Relaxed structures: Zr3Ag3Sn2

In Zr3Ag3Sn2, every Zr atom was replaced by Hf or Ta. Each began in the structure of Zr3Ag3Sn2, and the atoms and the lattice relaxed within its symmetry.

Ta3Ag3Sn2 (P4mm), held on the lattice of Zr3Ag3Sn2, relaxed in LDA (VASP):
{"group": "P4mm", "cell": {"a": 4.425, "c": 7.889}, "sites": [["Ag", "1a", 0, 0, 0.006], ["Ag", "2c", 0, 0.5, 0.7536], ["Sn", "1a", 0, 0, 0.5083], ["Sn", "1b", 0.5, 0.5, 0.9975], ["Ta", "1b", 0.5, 0.5, 0.473], ["Ta", "2c", 0, 0.5, 0.254]]}
